Relaxed structures: Sr3HfTi2O9

In Sr3HfTi2O9, one Sr atom in 6 (site 2 of 2) was replaced by Ba, La or Bi. All runs used one cell of 30 atoms, in which the atoms and the lattice relaxed.

Ba substituting for Sr (site 2 of 2) in Sr3HfTi2O9 (P4/mmm), 1 in 6, relaxed in PBE (VASP):
{"group": "I4/mmm", "cell": {"a": 5.713, "c": 24.043}, "sites": [["Ba", "2a", 0, 0, 0], ["Hf", "4d", 0, 0.5, 0.25], ["O", "4c", 0, 0.5, 0], ["O", "8f", 0.25, 0.25, 0.25], ["O", "8g", 0, 0.5, 0.1628], ["O", "16m", 0.2479, 0.2479, 0.4169], ["Sr", "2b", 0, 0, 0.5], ["Sr", "4e", 0, 0, 0.1624], ["Sr", "4e", 0, 0, 0.3387], ["Ti", "8g", 0, 0.5, 0.0826]]}

La substituting for Sr (site 2 of 2) in Sr3HfTi2O9 (P4/mmm), 1 in 6, spin-polarized, relaxed in PBE (VASP):
{"group": "I4/mmm", "cell": {"a": 5.699, "c": 23.946}, "sites": [["Hf", "4d", 0, 0.5, 0.25], ["La", "2a", 0, 0, 0], ["O", "4c", 0, 0.5, 0], ["O", "8f", 0.25, 0.25, 0.25], ["O", "8g", 0, 0.5, 0.1624], ["O", "16m", 0.2462, 0.2462, 0.0793], ["Sr", "2b", 0, 0, 0.5], ["Sr", "4e", 0, 0, 0.1615], ["Sr", "4e", 0, 0, 0.3385], ["Ti", "8g", 0, 0.5, 0.0814]]}

Bi substituting for Sr (site 2 of 2) in Sr3HfTi2O9 (P4/mmm), 1 in 6, spin-polarized, relaxed in PBE (VASP):
{"group": "I4/mmm", "cell": {"a": 5.704, "c": 23.905}, "sites": [["Bi", "2a", 0, 0, 0], ["Hf", "4d", 0, 0.5, 0.25], ["O", "4c", 0, 0.5, 0], ["O", "8f", 0.25, 0.25, 0.25], ["O", "8g", 0, 0.5, 0.1623], ["O", "16m", 0.2466, 0.2466, 0.0795], ["Sr", "2b", 0, 0, 0.5], ["Sr", "4e", 0, 0, 0.1603], ["Sr", "4e", 0, 0, 0.3378], ["Ti", "8g", 0, 0.5, 0.0812]]}
